Crystal record: CrNbC2 (P4/mmm)

This crystal was derived from VTaC2 (P4/mmm; itself made from TaC by substitution) by replacing V by Cr, then replacing Ta by Nb.

How was it computed?
The geometry is from PBEsol (VASP, 520 eV cutoff) under symmetry constraints. Values from the machine-learned potential PET-OMat-S and revPBE (our DFT code) follow a separate relaxation.

Computing times, on virtual CPUs of a shared Intel Xeon (Granite Rapids) server
Method | k-points | One run
PBEsol (VASP) | 11×11×8 | not given
revPBE (our DFT code) | 11×11×8 | 14 s on 1 CPU
PET-OMat-S | n/a | under 1 s on 1 CPU
One run is the wall time to compute the 4-atom cell from scratch, at fixed geometry with those k-points, plus any analysis of its bands, orbitals and charges, which differs between methods.

A machine-learned potential finds that this structure, once disturbed, distorts and gains at least 8 meV per atom. The density of states is a broadened average over interpolated bands, and can be 20% or more from the value at the Fermi level itself. The formation energy's elemental references include diamond-cubic C. Bulk CrNbC2 was computed with parallel spins. At its relaxed geometry under PBEsol, the lower of two antiparallel starts ends within 15 meV per magnetic atom, so the true order is left open.

Where are the atoms?
The crystal is tetragonal, P4/mmm (No. 123), with a = 3.050 Å, c = 4.275 Å. Its sites are C 1b (0, 0, 1/2), 1c (1/2, 1/2, 0); Cr 1d (1/2, 1/2, 1/2); Nb 1a (0, 0, 0).

What does the calculation predict?
Property | Method and value
Formation energy (eV/atom) | PBEsol gives −0.157, PET-OMat-S gives −0.083, revPBE gives −0.177
Spin moment per atom (μB) | PBEsol gives 0.42, revPBE gives 0.55
Volume per atom (Å³) | PBEsol gives 9.94, PET-OMat-S gives 10.35, revPBE gives 10.44
Bulk modulus (GPa) | PBEsol gives 276, PET-OMat-S gives 210, revPBE gives 247
Density of states at E_F (states/eV per atom) | PBEsol gives 0.64, revPBE gives 0.53

It has no band gap in PBEsol, and the states at the Fermi level are mainly Cr d.

What is known of its stability?
At 0 K, PBEsol in our DFT code finds no imaginary vibration at the zone centre, though PET-OMat-S finds it unstable, with imaginary vibration at the zone centre (down to 40i cm⁻¹).